Relaxed structures: PbVAsO6

One point defect at a time was put into PbVAsO6: O vacancy; V interstitial; Li interstitial. The perfect cell has 27 atoms. Its lattice was held, and the atoms relaxed.

PbVAsO6 (P312), relaxed in PBEsol:
{"group": "P312", "cell": {"a": 4.976, "c": 5.318}, "sites": [["As", "1d", "1/3", "2/3", 0.5], ["O", "6l", 0.0043, 0.3923, 0.3034], ["Pb", "1a", 0, 0, 0], ["V", "1f", "2/3", "1/3", 0.5]]}

PbVAsO6 (P312), relaxed in r2SCAN+rVV10:
{"group": "P312", "cell": {"a": 4.96, "c": 5.312}, "sites": [["As", "1d", "1/3", "2/3", 0.5], ["O", "6l", 0.0059, 0.3935, 0.3039], ["Pb", "1a", 0, 0, 0], ["V", "1f", "2/3", "1/3", 0.5]]}

A neutral O vacancy in PbVAsO6 (P312), 27-atom cell, spin-polarized, relaxed in r2SCAN:
26
Lattice="-2.4842 4.3028 5.3649 -2.4842 -4.3028 5.3649 4.9684 0 5.3649" pbc="T T T"
O -1.001 1.671 3.735
O -0.903 -1.767 3.763
Pb -0.111 0.005 5.372
O -1.489 -2.471 6.874
O 0.957 -1.599 6.859
O -1.789 0.029 7.033
O 1.026 1.583 6.983
O -1.604 2.599 6.957
O 3.129 0.03 7.11
As 0.027 -2.547 7.931
V -2.575 -1.458 7.95
V 2.605 -1.481 8.04
As -2.456 1.421 8.021
V 0.043 2.715 7.951
As 2.471 1.379 8.149
O 1.441 -2.574 9.05
O -2.965 -0.017 9.058
O -0.95 1.704 9.093
O 1.544 2.64 9.084
O -1.019 -1.919 9.154
O 1.873 0.052 9.178
Pb 0.055 0.028 10.63
Pb -4.91 -0.017 10.693
O 0.933 -1.676 12.366
O 1.001 1.544 12.366
O -2.24 0.11 12.825

A neutral O vacancy in PbVAsO6 (P312), 27-atom cell, spin-polarized, relaxed in PBEsol:
26
Lattice="-2.4881 4.3095 5.3178 -2.4881 -4.3095 5.3178 4.9762 0 5.3178" pbc="T T T"
O -0.944 -1.752 3.734
O -1.003 1.66 3.741
Pb -2.458 -4.267 5.307
Pb -0.139 -0.024 5.33
O -1.486 -2.494 6.818
O 0.993 -1.624 6.774
O -1.809 0.037 6.947
O 0.988 1.604 6.876
O -1.59 2.662 6.918
O 3.115 0.005 6.995
As 0.021 -2.565 7.841
As -2.45 1.42 7.942
V 0.05 2.702 7.87
V -2.576 -1.46 7.966
V 2.602 -1.481 7.969
As 2.491 1.391 8.046
O 1.459 -2.577 8.972
O -2.97 -0.007 9.019
O -0.944 1.723 9.03
O 1.514 2.635 9.012
O -0.993 -1.906 9.098
O 1.871 0.025 9.058
Pb 0.077 -0.007 10.559
O 0.941 -1.696 12.248
O 1 1.581 12.24
O -2.19 0.087 12.7

A neutral O vacancy in PbVAsO6 (P312), 27-atom cell, spin-polarized, relaxed in r2SCAN+rVV10:
26
Lattice="-2.4799 4.2954 5.3121 -2.4799 -4.2954 5.3121 4.9599 0 5.3121" pbc="T T T"
O -0.91 -1.773 3.744
O -1.003 1.673 3.711
Pb -0.085 0.007 5.295
O -1.483 -2.465 6.791
O 0.961 -1.598 6.783
O 1.023 1.58 6.907
O -1.609 2.603 6.885
O -1.772 0.03 6.959
O 3.125 0.031 7.036
As 0.028 -2.547 7.85
V -2.566 -1.455 7.866
As -2.45 1.418 7.944
V 0.04 2.715 7.871
V 2.597 -1.477 7.962
As 2.462 1.377 8.075
O 1.434 -2.574 8.974
O -2.949 -0.02 8.983
O -0.952 1.714 9.021
O 1.538 2.64 9.004
O -1.025 -1.935 9.076
O 1.863 0.049 9.099
Pb 0.031 0.022 10.541
Pb -4.901 -0.006 10.58
O 0.933 -1.671 12.234
O 0.998 1.534 12.239
O -2.226 0.109 12.669

A neutral V interstitial in PbVAsO6 (P312), 27-atom cell, spin-polarized, relaxed in r2SCAN:
{"group": "R32", "cell": {"a": 8.606, "c": 16.095}, "sites": [["As", "9d", 0, 0.6681, 0], ["O", "18f", 0.0686, 0.545, 0.9321], ["O", "18f", 0.0847, 0.5432, 0.2745], ["O", "18f", 0.1013, 0.5605, 0.6036], ["Pb", "3b", 0, 0, 0.5], ["Pb", "6c", 0, 0, 0.187], ["V", "3a", 0, 0, 0], ["V", "9d", 0, 0.3445, 0]]}

A neutral V interstitial in PbVAsO6 (P312), 27-atom cell, spin-polarized, relaxed in PBEsol:
{"group": "R32", "cell": {"a": 8.619, "c": 15.953}, "sites": [["As", "9d", 0, 0.6649, 0], ["O", "18f", 0.067, 0.5387, 0.931], ["O", "18f", 0.0851, 0.5441, 0.2736], ["O", "18f", 0.1019, 0.5602, 0.603], ["Pb", "3b", 0, 0, 0.5], ["Pb", "6c", 0, 0, 0.1871], ["V", "3a", 0, 0, 0], ["V", "9d", 0, 0.3401, 0]]}

A neutral V interstitial in PbVAsO6 (P312), 27-atom cell, spin-polarized, relaxed in r2SCAN+rVV10:
{"group": "R32", "cell": {"a": 8.591, "c": 15.936}, "sites": [["As", "9d", 0, 0.6678, 0], ["O", "18f", 0.0671, 0.5439, 0.9311], ["O", "18f", 0.0851, 0.5436, 0.2741], ["O", "18f", 0.1011, 0.5604, 0.6028], ["Pb", "3b", 0, 0, 0.5], ["Pb", "6c", 0, 0, 0.1871], ["V", "3a", 0, 0, 0], ["V", "9d", 0, 0.3443, 0]]}

A neutral Li interstitial in PbVAsO6 (P312), 27-atom cell, spin-polarized, relaxed in r2SCAN:
{"group": "R32", "cell": {"a": 8.606, "c": 16.095}, "sites": [["As", "3a", 0, 0, 0], ["As", "6c", 0, 0, 0.3316], ["Li", "3b", 0, 0, 0.5], ["O", "18f", 0.07, 0.874, 0.5999], ["O", "18f", 0.0707, 0.8719, 0.2672], ["O", "18f", 0.0715, 0.8721, 0.9354], ["Pb", "9e", 0, 0.3587, 0.5], ["V", "9d", 0, 0.6639, 0]]}

A neutral Li interstitial in PbVAsO6 (P312), 27-atom cell, spin-polarized, relaxed in PBEsol:
{"group": "R32", "cell": {"a": 8.619, "c": 15.953}, "sites": [["As", "3a", 0, 0, 0], ["As", "6c", 0, 0, 0.3309], ["Li", "3b", 0, 0, 0.5], ["O", "18f", 0.0692, 0.8727, 0.5993], ["O", "18f", 0.0702, 0.8702, 0.2658], ["O", "18f", 0.0713, 0.8709, 0.9345], ["Pb", "9e", 0, 0.3569, 0.5], ["V", "9d", 0, 0.664, 0]]}

A neutral Li interstitial in PbVAsO6 (P312), 27-atom cell, spin-polarized, relaxed in r2SCAN+rVV10:
{"group": "R32", "cell": {"a": 8.591, "c": 15.936}, "sites": [["As", "3a", 0, 0, 0], ["As", "6c", 0, 0, 0.3312], ["Li", "3b", 0, 0, 0.5], ["O", "18f", 0.0703, 0.8743, 0.5995], ["O", "18f", 0.0705, 0.8715, 0.2663], ["O", "18f", 0.0712, 0.8719, 0.9346], ["Pb", "9e", 0, 0.3571, 0.5], ["V", "9d", 0, 0.6642, 0]]}
